Relaxed structures: In2F3

In In2F3, one F atom in 18 (site 3 of 3) was replaced by O, Cl or Br. All runs used one cell of 30 atoms, in which the atoms and the lattice relaxed.

In2F3 (P-1), relaxed in PBEsol:
{"group": "P-1", "cell": {"a": 4.417, "b": 5.906, "c": 7.712, "alpha": 104.78, "beta": 102.72, "gamma": 101.11}, "sites": [["F", "2i", 0.1332, 0.4689, 0.219], ["F", "2i", 0.2281, 0.247, 0.5289], ["F", "2i", 0.4137, 0.7759, 0.7613], ["In", "2i", 0.0562, 0.0853, 0.2283], ["In", "2i", 0.325, 0.4248, 0.8125]]}

In2F3 (P-1), relaxed in r2SCAN:
{"group": "P-1", "cell": {"a": 4.382, "b": 5.904, "c": 7.754, "alpha": 103.94, "beta": 103.42, "gamma": 100.74}, "sites": [["F", "2i", 0.1341, 0.4655, 0.2209], ["F", "2i", 0.2322, 0.2527, 0.5323], ["F", "2i", 0.4064, 0.7698, 0.7513], ["In", "2i", 0.0644, 0.087, 0.2362], ["In", "2i", 0.3245, 0.4243, 0.8131]]}

In2F3 (P-1), relaxed in PBEsol0:
{"group": "P-1", "cell": {"a": 4.42, "b": 5.777, "c": 7.748, "alpha": 102.33, "beta": 103.67, "gamma": 102.14}, "sites": [["F", "2i", 0.1283, 0.4633, 0.2149], ["F", "2i", 0.2425, 0.2642, 0.541], ["F", "2i", 0.4112, 0.7688, 0.7498], ["In", "2i", 0.0775, 0.0961, 0.2513], ["In", "2i", 0.3083, 0.4178, 0.8197]]}

O substituting for F (site 3 of 3) in In2F3 (P-1), 1 in 18, relaxed in PBEsol:
30
Lattice="-5.9629 6.2259 0.3892 0.8272 3.3017 7.7017 7.0478 5.0142 -0.4212" pbc="T T T"
In 4.173 8.219 1.159
In 1.459 2.803 1.302
F 4.013 5.993 1.526
F 1.961 7.732 1.549
In -0.167 8.579 1.464
F -0.761 2.316 1.688
In 6.116 5.156 1.665
F -0.353 6.404 1.844
F -2.39 8.139 1.831
In 1.804 5.568 2.067
F -4.71 6.787 2.053
In -2.57 5.977 2.327
F 4.324 8.146 3.291
F 1.528 2.705 3.436
F -0.03 8.594 3.613
F 1.914 6.147 4.094
F 0.314 11.613 4.138
F -2.317 6.511 4.351
In 4.665 8.533 5.37
In 1.517 3.162 5.532
O 6.576 7.651 5.614
In 0.145 8.987 5.687
F 4.237 6.356 5.823
F 2.715 12.194 5.946
F 2.261 8.168 5.95
In 2.088 5.918 6.207
F -0.028 6.83 6.155
F -2.023 8.557 6.213
In 0.452 11.814 6.288
In -2.269 6.343 6.475

O substituting for F (site 3 of 3) in In2F3 (P-1), 1 in 18, relaxed in r2SCAN:
30
Lattice="-5.9152 6.2405 0.4086 0.8124 3.3242 7.7232 6.9854 5.0186 -0.4165" pbc="T T T"
In 4.127 8.269 1.165
In 1.446 2.842 1.307
F 3.97 6.004 1.539
In -0.17 8.635 1.508
F 1.934 7.755 1.608
F -0.758 2.32 1.717
In 6.049 5.19 1.685
F -0.348 6.484 1.916
F -2.373 8.164 1.885
In 1.779 5.603 2.12
F -4.692 6.825 2.092
In -2.559 6.013 2.399
F 4.292 8.061 3.291
F 1.513 2.644 3.439
F -0.031 8.643 3.663
F 1.885 6.227 4.116
F 0.289 11.672 4.154
F -2.294 6.624 4.384
In 4.635 8.538 5.341
In 1.526 3.151 5.509
O 6.531 7.638 5.611
In 0.134 8.99 5.729
F 4.19 6.377 5.805
F 2.686 12.203 5.932
F 2.21 8.173 5.971
In 2.062 5.907 6.226
F -0.043 6.842 6.151
F -2.013 8.575 6.242
In 0.44 11.823 6.311
In -2.261 6.318 6.504

Cl substituting for F (site 3 of 3) in In2F3 (P-1), 1 in 18, relaxed in PBEsol:
30
Lattice="-5.8714 5.7194 0.0655 1.6601 3.4407 7.1478 8.1172 5.661 0.0623" pbc="T T T"
In 2.195 2.815 1.34
In 1.026 8.537 1.31
In 5.75 8.555 1.44
F -1.621 7.804 1.475
F 3.047 7.867 1.533
F -0.33 2.159 1.655
In 3.349 5.676 1.716
F 0.736 6.398 1.695
In -1.382 5.665 1.789
F -3.88 6.381 1.786
In 2.07 11.332 1.839
F 5.508 6.433 1.865
F 0.595 8.818 3.348
F 2.245 3.127 3.388
F 5.042 8.945 3.374
F 3.239 6.04 3.844
F -1.395 6.019 3.902
F 2.107 11.471 3.991
Cl 7.755 8.661 5.191
In 2.223 3.468 5.51
F 2.956 8.408 5.484
In 0.658 9.116 5.467
In 5.009 9.252 5.517
F -1.474 8.381 5.552
F 0.829 6.941 5.729
F 5.322 6.993 5.673
In 2.891 6.247 5.896
F 4.393 12.713 5.898
In -1.739 6.191 5.957
In 1.463 11.904 5.968

Cl substituting for F (site 3 of 3) in In2F3 (P-1), 1 in 18, relaxed in r2SCAN:
30
Lattice="-5.8369 5.5278 0.3656 1.4442 3.4875 7.2709 8.1541 5.5633 -0.1063" pbc="T T T"
In 2.267 2.822 1.317
F 3.01 7.55 1.428
In 1.031 8.359 1.377
In 5.881 8.416 1.503
F -1.59 7.5 1.626
F -0.28 1.959 1.699
In 3.486 5.515 1.948
F 0.733 6.215 1.929
F -3.775 6.153 2.115
In -1.295 5.47 2.244
F 5.504 6.413 2.23
In 2.354 10.9 2.222
F 4.648 8.946 3.233
F 2.171 2.941 3.388
F 0.383 8.563 3.407
F 3.099 6.091 3.976
F -1.44 6.067 4.265
F 2.483 11.091 4.353
Cl 7.543 8.472 4.712
In 4.747 9.259 5.341
In 1.966 3.553 5.416
F 2.744 8.407 5.532
In 0.375 9.05 5.454
F 5.114 7.078 5.7
F -1.669 8.316 5.847
In 2.691 6.258 6.035
F 0.657 6.991 5.972
In 1.285 11.662 6.132
F 4.261 12.598 6.213
In -1.959 6.066 6.339

Cl substituting for F (site 3 of 3) in In2F3 (P-1), 1 in 18, relaxed in PBEsol0 (doubtful: it relaxed to a cell whose proportions differ from the given one's by over 8%):
30
Lattice="-6.0921 5.4435 0.2513 1.592 3.3731 7.1346 8.4527 5.4222 -0.0317" pbc="T T T"
In 2.461 2.773 1.24
In 1.145 8.22 1.347
In 6.078 8.236 1.375
F -1.744 7.277 1.493
F 3.064 7.342 1.468
F -0.447 1.908 1.55
In 3.687 5.355 1.94
F -4.107 6.073 1.926
F 0.706 6.116 1.927
F 5.657 6.19 1.991
In -1.238 5.32 2.135
In 2.384 10.724 2.105
F 5.039 8.592 3.209
F 2.196 2.856 3.297
F 0.303 8.461 3.292
F 3.478 5.861 3.984
F -1.462 5.944 4.119
F 2.391 10.992 4.198
Cl 7.982 8.39 4.956
In 2.089 3.45 5.301
In 0.277 8.873 5.345
In 5.041 8.926 5.282
F 3.069 8.168 5.438
F -1.721 8.151 5.634
F 5.567 6.876 5.696
F 0.8 6.873 5.812
In 2.767 6.085 5.975
In 6.373 11.298 6.105
In 1.415 11.378 6.074
F 4.491 12.297 6.067

Cl substituting for F (site 3 of 3) in In2F3 (P-1), 1 in 18, relaxed in HSE06 (doubtful: it relaxed to a cell whose proportions differ from the given one's by over 8%):
30
Lattice="-6.3946 5.5082 0.1471 1.7102 3.3143 7.2313 8.8617 5.4761 -0.0642" pbc="T T T"
In 2.548 2.721 1.225
In 1.191 8.252 1.292
In 6.336 8.263 1.283
F -1.954 7.27 1.431
F 3.112 7.36 1.443
F -0.603 1.864 1.516
F -4.487 6.13 1.805
F 0.644 6.156 1.821
F 5.815 6.209 1.82
In 3.837 5.364 1.913
In 2.415 10.814 2.021
In -1.293 5.323 2.072
F 0.342 8.506 3.246
F 5.438 8.589 3.197
F 2.224 2.861 3.293
F 3.716 5.891 3.994
F -1.481 5.923 4.099
F 2.371 11.184 4.129
In 2.213 3.446 5.33
Cl 8.506 8.497 5.294
In 0.316 8.904 5.332
In 5.421 8.94 5.298
F 3.438 8.186 5.525
F -1.669 8.157 5.633
F 6.004 6.885 5.727
F 1.02 6.924 5.8
In 2.989 6.109 5.988
F 4.843 12.4 5.98
In -2.121 5.926 6.124
In 1.528 11.426 6.085

Br substituting for F (site 3 of 3) in In2F3 (P-1), 1 in 18, relaxed in PBEsol:
30
Lattice="-5.9634 5.728 0.0552 1.6539 3.4015 7.199 8.2276 5.652 0.0068" pbc="T T T"
In 2.113 2.686 1.266
F -1.795 7.69 1.33
In 1.173 8.657 1.301
In 5.72 8.524 1.403
F 3.162 7.895 1.481
F -0.451 2.124 1.635
In 3.338 5.649 1.631
F 0.788 6.476 1.649
F -4.206 6.296 1.685
In -1.259 5.623 1.761
F 5.542 6.416 1.883
In 1.897 11.352 1.985
F 2.22 2.946 3.321
F 0.618 8.722 3.361
F 5.157 8.948 3.359
F 3.23 6.06 3.755
F -1.44 6.016 3.881
F 1.965 11.683 4.094
In 2.432 3.429 5.381
F 2.965 8.322 5.427
F -1.4 8.332 5.479
In 0.718 9.045 5.457
In 4.983 9.253 5.517
Br 7.912 8.89 5.563
F 0.847 6.861 5.743
F 5.351 6.94 5.692
In 2.932 6.169 5.827
In -1.66 6.162 5.946
F 4.578 12.746 5.957
In 1.34 11.81 6.146

Br substituting for F (site 3 of 3) in In2F3 (P-1), 1 in 18, relaxed in PBEsol0 (doubtful: it relaxed to a cell whose proportions differ from the given one's by over 8%):
30
Lattice="-6.1918 5.4708 0.2188 1.6408 3.3758 7.0985 8.5716 5.4286 -0.0019" pbc="T T T"
In 2.515 2.775 1.255
In 1.155 8.238 1.319
F -1.81 7.27 1.414
In 6.161 8.255 1.381
F -0.491 1.903 1.5
F 3.061 7.352 1.463
In 3.754 5.381 1.935
F -4.229 6.121 1.896
F 0.659 6.135 1.883
F 5.719 6.221 2.013
In -1.273 5.334 2.109
In 2.389 10.759 2.063
F 5.084 8.621 3.196
F 2.417 2.836 3.323
F 0.318 8.469 3.266
F 3.501 5.905 3.972
F -1.541 6.012 4.07
F 2.376 11.009 4.158
Br 8.157 8.501 4.879
In 2.295 3.443 5.322
In 0.312 8.873 5.319
In 5.093 8.93 5.273
F 3.123 8.189 5.449
F -1.689 8.18 5.641
F 5.663 6.882 5.674
F 0.851 6.874 5.778
In 2.817 6.107 5.977
In 1.403 11.39 6.043
In 6.472 11.267 6.096
F 4.62 12.323 6.065

Br substituting for F (site 3 of 3) in In2F3 (P-1), 1 in 18, relaxed in HSE06 (doubtful: it relaxed to a cell whose proportions differ from the given one's by over 8%):
30
Lattice="-6.4473 5.5515 0.1488 1.7177 3.3409 7.2114 8.9146 5.4987 -0.0533" pbc="T T T"
In 2.563 2.716 1.232
In 1.169 8.307 1.287
In 6.374 8.325 1.312
F -2.005 7.281 1.375
F 3.083 7.418 1.432
F -0.626 1.881 1.516
F -4.58 6.185 1.805
F 0.592 6.209 1.817
In 3.853 5.424 1.89
F 5.841 6.281 1.86
In 2.374 10.885 2.002
In -1.331 5.365 2.092
F 0.327 8.548 3.246
F 5.418 8.665 3.204
F 2.473 2.828 3.318
F 3.673 5.973 3.969
F -1.581 6.024 4.093
F 2.348 11.202 4.118
Br 8.595 8.618 5.141
In 2.446 3.445 5.343
In 0.322 8.948 5.33
In 5.418 8.973 5.309
F 3.438 8.235 5.546
F 6.015 6.912 5.705
F -1.685 8.242 5.656
F 1.022 6.961 5.794
In 2.989 6.158 5.981
F 4.908 12.469 6.023
In -2.149 5.899 6.137
In 1.492 11.491 6.069
